Relaxed structures: Sc4RhNi2Zn

In Sc4RhNi2Zn, one Zn atom in 4 was replaced by Ga, Cd or In. All runs used one cell of 32 atoms, in which the atoms and the lattice relaxed.

Sc4RhNi2Zn (R-3m), relaxed in BEEF-vdW (VASP):
{"group": "R-3m", "cell": {"a": 4.576, "c": 22.503}, "sites": [["Ni", "6c", 0, 0, 0.2497], ["Rh", "3a", 0, 0, 0], ["Sc", "6c", 0, 0, 0.1224], ["Sc", "6c", 0, 0, 0.373], ["Zn", "3b", 0, 0, 0.5]]}

Ga substituting for Zn in Sc4RhNi2Zn (R-3m), 1 in 4, relaxed in r2SCAN (our DFT code):
{"group": "R-3m", "cell": {"a": 9.078, "c": 22.328}, "sites": [["Ga", "3b", 0, 0, 0.5], ["Ni", "6c", 0, 0, 0.2502], ["Ni", "18h", 0.0018, 0.5009, 0.2501], ["Rh", "3a", 0, 0, 0], ["Rh", "9e", 0, 0.5, 0], ["Sc", "6c", 0, 0, 0.1225], ["Sc", "6c", 0, 0, 0.3727], ["Sc", "18h", 0.0005, 0.5003, 0.6268], ["Sc", "18h", 0.0016, 0.5008, 0.8777], ["Zn", "9d", 0, 0.5, 0.5]]}

Ga substituting for Zn in Sc4RhNi2Zn (R-3m), 1 in 4, relaxed in PBEsol (our DFT code):
{"group": "R-3m", "cell": {"a": 9.009, "c": 22.139}, "sites": [["Ga", "3b", 0, 0, 0.5], ["Ni", "6c", 0, 0, 0.2499], ["Ni", "18h", 0.0022, 0.5011, 0.2497], ["Rh", "3a", 0, 0, 0], ["Rh", "9e", 0, 0.5, 0], ["Sc", "6c", 0, 0, 0.1224], ["Sc", "6c", 0, 0, 0.3727], ["Sc", "18h", 0.0006, 0.5003, 0.6269], ["Sc", "18h", 0.0015, 0.5008, 0.8777], ["Zn", "9d", 0, 0.5, 0.5]]}

Ga substituting for Zn in Sc4RhNi2Zn (R-3m), 1 in 4, relaxed in BEEF-vdW (VASP):
{"group": "R-3m", "cell": {"a": 9.159, "c": 22.5}, "sites": [["Ga", "3a", 0, 0, 0], ["Ni", "6c", 0, 0, 0.2506], ["Ni", "18h", 0.0019, 0.501, 0.7492], ["Rh", "3b", 0, 0, 0.5], ["Rh", "9d", 0, 0.5, 0.5], ["Sc", "6c", 0, 0, 0.1273], ["Sc", "6c", 0, 0, 0.3778], ["Sc", "18h", 0.0004, 0.5002, 0.127], ["Sc", "18h", 0.0011, 0.5005, 0.3778], ["Zn", "9e", 0, 0.5, 0]]}

Ga substituting for Zn in Sc4RhNi2Zn (R-3m), 1 in 4, relaxed in HSE06 (our DFT code):
{"group": "R-3m", "cell": {"a": 9.092, "c": 22.439}, "sites": [["Ga", "3a", 0, 0, 0], ["Ni", "6c", 0, 0, 0.2489], ["Ni", "18h", 0.0027, 0.5014, 0.751], ["Rh", "3b", 0, 0, 0.5], ["Rh", "9d", 0, 0.5, 0.5], ["Sc", "6c", 0, 0, 0.1277], ["Sc", "6c", 0, 0, 0.3783], ["Sc", "18h", 0.0003, 0.5001, 0.1273], ["Sc", "18h", 0.0012, 0.5006, 0.3784], ["Zn", "9e", 0, 0.5, 0]]}

Cd substituting for Zn in Sc4RhNi2Zn (R-3m), 1 in 4, relaxed in r2SCAN (our DFT code):
{"group": "R-3m", "cell": {"a": 9.108, "c": 22.423}, "sites": [["Cd", "3b", 0, 0, 0.5], ["Ni", "6c", 0, 0, 0.2506], ["Ni", "18h", 0.0006, 0.5003, 0.2506], ["Rh", "3a", 0, 0, 0], ["Rh", "9e", 0, 0.5, 0], ["Sc", "6c", 0, 0, 0.1221], ["Sc", "6c", 0, 0, 0.3706], ["Sc", "18h", 0.0025, 0.5012, 0.627], ["Sc", "18h", 0.0073, 0.5036, 0.8788], ["Zn", "9d", 0, 0.5, 0.5]]}

Cd substituting for Zn in Sc4RhNi2Zn (R-3m), 1 in 4, relaxed in PBEsol (our DFT code):
{"group": "R-3m", "cell": {"a": 9.037, "c": 22.232}, "sites": [["Cd", "3a", 0, 0, 0], ["Ni", "6c", 0, 0, 0.2497], ["Ni", "18h", 0.0005, 0.5003, 0.7503], ["Rh", "3b", 0, 0, 0.5], ["Rh", "9d", 0, 0.5, 0.5], ["Sc", "6c", 0, 0, 0.1294], ["Sc", "6c", 0, 0, 0.3779], ["Sc", "18h", 0.0024, 0.5012, 0.1271], ["Sc", "18h", 0.0071, 0.5036, 0.3788], ["Zn", "9e", 0, 0.5, 0]]}

Cd substituting for Zn in Sc4RhNi2Zn (R-3m), 1 in 4, relaxed in BEEF-vdW (VASP):
{"group": "R-3m", "cell": {"a": 9.192, "c": 22.607}, "sites": [["Cd", "3a", 0, 0, 0], ["Ni", "6c", 0, 0, 0.2502], ["Ni", "18h", 0.0003, 0.5001, 0.7498], ["Rh", "3b", 0, 0, 0.5], ["Rh", "9d", 0, 0.5, 0.5], ["Sc", "6c", 0, 0, 0.1297], ["Sc", "6c", 0, 0, 0.378], ["Sc", "18h", 0.0025, 0.5012, 0.1272], ["Sc", "18h", 0.0075, 0.5037, 0.379], ["Zn", "9e", 0, 0.5, 0]]}

Cd substituting for Zn in Sc4RhNi2Zn (R-3m), 1 in 4, relaxed in HSE06 (our DFT code):
{"group": "R-3m", "cell": {"a": 9.118, "c": 22.567}, "sites": [["Cd", "3a", 0, 0, 0], ["Ni", "6c", 0, 0, 0.2482], ["Ni", "18h", 0.0008, 0.5004, 0.7517], ["Rh", "3b", 0, 0, 0.5], ["Rh", "9d", 0, 0.5, 0.5], ["Sc", "6c", 0, 0, 0.1296], ["Sc", "6c", 0, 0, 0.3787], ["Sc", "18h", 0.0025, 0.5012, 0.1275], ["Sc", "18h", 0.0069, 0.5035, 0.3797], ["Zn", "9e", 0, 0.5, 0]]}

In substituting for Zn in Sc4RhNi2Zn (R-3m), 1 in 4, relaxed in r2SCAN (our DFT code):
{"group": "R-3m", "cell": {"a": 9.119, "c": 22.442}, "sites": [["In", "3a", 0, 0, 0], ["Ni", "6c", 0, 0, 0.2498], ["Ni", "18h", 0.0034, 0.5017, 0.7499], ["Rh", "3b", 0, 0, 0.5], ["Rh", "9d", 0, 0.5, 0.5], ["Sc", "6c", 0, 0, 0.1302], ["Sc", "6c", 0, 0, 0.378], ["Sc", "18h", 0.0033, 0.5017, 0.1271], ["Sc", "18h", 0.0096, 0.5048, 0.3791], ["Zn", "9e", 0, 0.5, 0]]}

In substituting for Zn in Sc4RhNi2Zn (R-3m), 1 in 4, relaxed in PBEsol (our DFT code):
{"group": "R-3m", "cell": {"a": 9.048, "c": 22.246}, "sites": [["In", "3a", 0, 0, 0], ["Ni", "6c", 0, 0, 0.2501], ["Ni", "18h", 0.0036, 0.5018, 0.7496], ["Rh", "3b", 0, 0, 0.5], ["Rh", "9d", 0, 0.5, 0.5], ["Sc", "6c", 0, 0, 0.1302], ["Sc", "6c", 0, 0, 0.3781], ["Sc", "18h", 0.0032, 0.5016, 0.1272], ["Sc", "18h", 0.0093, 0.5047, 0.3791], ["Zn", "9e", 0, 0.5, 0]]}

In substituting for Zn in Sc4RhNi2Zn (R-3m), 1 in 4, relaxed in BEEF-vdW (VASP):
{"group": "R-3m", "cell": {"a": 9.202, "c": 22.615}, "sites": [["In", "3a", 0, 0, 0], ["Ni", "6c", 0, 0, 0.2505], ["Ni", "18h", 0.0033, 0.5016, 0.749], ["Rh", "3b", 0, 0, 0.5], ["Rh", "9d", 0, 0.5, 0.5], ["Sc", "6c", 0, 0, 0.1303], ["Sc", "6c", 0, 0, 0.3782], ["Sc", "18h", 0.0032, 0.5016, 0.1273], ["Sc", "18h", 0.0093, 0.5047, 0.3793], ["Zn", "9e", 0, 0.5, 0]]}

In substituting for Zn in Sc4RhNi2Zn (R-3m), 1 in 4, relaxed in HSE06 (our DFT code):
{"group": "R-3m", "cell": {"a": 9.131, "c": 22.564}, "sites": [["In", "3b", 0, 0, 0.5], ["Ni", "6c", 0, 0, 0.2512], ["Ni", "18h", 0.0045, 0.5023, 0.2509], ["Rh", "3a", 0, 0, 0], ["Rh", "9e", 0, 0.5, 0], ["Sc", "6c", 0, 0, 0.1213], ["Sc", "6c", 0, 0, 0.3697], ["Sc", "18h", 0.0032, 0.5016, 0.6276], ["Sc", "18h", 0.0089, 0.5045, 0.8799], ["Zn", "9d", 0, 0.5, 0.5]]}
